Relaxed structures: Hf3ZrC4

In Hf3ZrC4, one Zr atom in 4 was replaced by Na, Sc or V. All runs used one cell of 32 atoms, in which the atoms and the lattice relaxed.

Hf3ZrC4 (Pmmm), relaxed in PBE:
{"group": "Pmmm", "cell": {"a": 3.299, "b": 4.666, "c": 6.598}, "sites": [["C", "1b", 0.5, 0, 0], ["C", "1d", 0.5, 0, 0.5], ["C", "2r", 0, 0.5, 0.2524], ["Hf", "1h", 0.5, 0.5, 0.5], ["Hf", "2q", 0, 0, 0.2506], ["Zr", "1f", 0.5, 0.5, 0]]}

Na substituting for Zr in Hf3ZrC4 (Pmmm), 1 in 4, relaxed in r2SCAN:
{"group": "Fmmm", "cell": {"a": 9.327, "b": 13.19, "c": 13.205}, "sites": [["C", "8d", 0.25, 0, 0.25], ["C", "8e", 0.25, 0.25, 0], ["C", "8f", 0.25, 0.25, 0.25], ["C", "8g", 0.2397, 0, 0.5], ["C", "16m", 0, 0.125, 0.3737], ["C", "16m", 0, 0.1301, 0.1319], ["Hf", "8c", 0, 0.25, 0.25], ["Hf", "8i", 0, 0, 0.2489], ["Hf", "32p", 0.2488, 0.1244, 0.1248], ["Na", "4a", 0, 0, 0], ["Zr", "4b", 0, 0, 0.5], ["Zr", "8h", 0, 0.2484, 0]]}

Na substituting for Zr in Hf3ZrC4 (Pmmm), 1 in 4, relaxed in PBE:
{"group": "Fmmm", "cell": {"a": 9.344, "b": 13.215, "c": 13.228}, "sites": [["C", "8d", 0.25, 0, 0.25], ["C", "8e", 0.25, 0.25, 0], ["C", "8f", 0.25, 0.25, 0.25], ["C", "8g", 0.2398, 0, 0.5], ["C", "16m", 0, 0.125, 0.3739], ["C", "16m", 0, 0.13, 0.1316], ["Hf", "8c", 0, 0.25, 0.25], ["Hf", "8i", 0, 0, 0.249], ["Hf", "32p", 0.2489, 0.1245, 0.1248], ["Na", "4a", 0, 0, 0], ["Zr", "4b", 0, 0, 0.5], ["Zr", "8h", 0, 0.2487, 0]]}

Sc substituting for Zr in Hf3ZrC4 (Pmmm), 1 in 4, relaxed in r2SCAN:
{"group": "Fmmm", "cell": {"a": 9.308, "b": 13.163, "c": 13.167}, "sites": [["C", "8d", 0.25, 0, 0.25], ["C", "8e", 0.25, 0.25, 0], ["C", "8f", 0.25, 0.25, 0.25], ["C", "8g", 0.2491, 0, 0.5], ["C", "16m", 0, 0.125, 0.3736], ["C", "16m", 0, 0.1255, 0.127], ["Hf", "8c", 0, 0.25, 0.25], ["Hf", "8i", 0, 0, 0.2494], ["Hf", "32p", 0.2493, 0.1246, 0.125], ["Sc", "4a", 0, 0, 0], ["Zr", "4b", 0, 0, 0.5], ["Zr", "8h", 0, 0.2493, 0]]}

Sc substituting for Zr in Hf3ZrC4 (Pmmm), 1 in 4, relaxed in PBE:
{"group": "Fmmm", "cell": {"a": 9.323, "b": 13.185, "c": 13.188}, "sites": [["C", "8d", 0.25, 0, 0.25], ["C", "8e", 0.25, 0.25, 0], ["C", "8f", 0.25, 0.25, 0.25], ["C", "8g", 0.2492, 0, 0.5], ["C", "16m", 0, 0.125, 0.3738], ["C", "16m", 0, 0.1255, 0.1267], ["Hf", "8c", 0, 0.25, 0.25], ["Hf", "8i", 0, 0, 0.2494], ["Hf", "32p", 0.2493, 0.1247, 0.125], ["Sc", "4a", 0, 0, 0], ["Zr", "4b", 0, 0, 0.5], ["Zr", "8h", 0, 0.2494, 0]]}

V substituting for Zr in Hf3ZrC4 (Pmmm), 1 in 4, relaxed in r2SCAN:
{"group": "Fmmm", "cell": {"a": 9.252, "b": 13.088, "c": 13.09}, "sites": [["C", "8d", 0.25, 0, 0.25], ["C", "8e", 0.25, 0.25, 0], ["C", "8f", 0.25, 0.25, 0.25], ["C", "8g", 0.2411, 0, 0.5], ["C", "16m", 0, 0.1222, 0.3791], ["C", "16m", 0, 0.1264, 0.125], ["Hf", "8c", 0, 0.25, 0.25], ["Hf", "8h", 0, 0.2487, 0.5], ["Hf", "32p", 0.2486, 0.1247, 0.3757], ["V", "4b", 0, 0, 0.5], ["Zr", "4a", 0, 0, 0], ["Zr", "8i", 0, 0, 0.2514]]}

V substituting for Zr in Hf3ZrC4 (Pmmm), 1 in 4, relaxed in PBE:
{"group": "Fmmm", "cell": {"a": 9.269, "b": 13.112, "c": 13.113}, "sites": [["C", "8d", 0.25, 0, 0.25], ["C", "8e", 0.25, 0.25, 0], ["C", "8f", 0.25, 0.25, 0.25], ["C", "8g", 0.2414, 0, 0.5], ["C", "16m", 0, 0.1221, 0.379], ["C", "16m", 0, 0.1262, 0.125], ["Hf", "8c", 0, 0.25, 0.25], ["Hf", "8h", 0, 0.2487, 0.5], ["Hf", "32p", 0.2487, 0.1246, 0.3757], ["V", "4b", 0, 0, 0.5], ["Zr", "4a", 0, 0, 0], ["Zr", "8i", 0, 0, 0.2514]]}
